Relaxed structures: CdRuPBi

In CdRuPBi, every Cd atom was replaced by Mg, Zn or Hg. Each began in the structure of CdRuPBi, and the atoms and the lattice relaxed within its symmetry.

CdRuPBi (R3m), unstable to distortion according to a learned potential, relaxed in PBE:
{"group": "R3m", "cell": {"a": 3.602, "c": 23.639}, "sites": [["Bi", "3a", 0, 0, 0.5925], ["Cd", "3a", 0, 0, 0.0372], ["P", "3a", 0, 0, 0.1614], ["Ru", "3a", 0, 0, 0.4589]]}

ZnRuPBi (R3m), held on the lattice of CdRuPBi, relaxed in PBE:
{"group": "R3m", "cell": {"a": 3.6, "c": 23.659}, "sites": [["Bi", "3a", 0, 0, 0.3911], ["P", "3a", 0, 0, 0.8466], ["Ru", "3a", 0, 0, 0.5512], ["Zn", "3a", 0, 0, 0.9612]]}
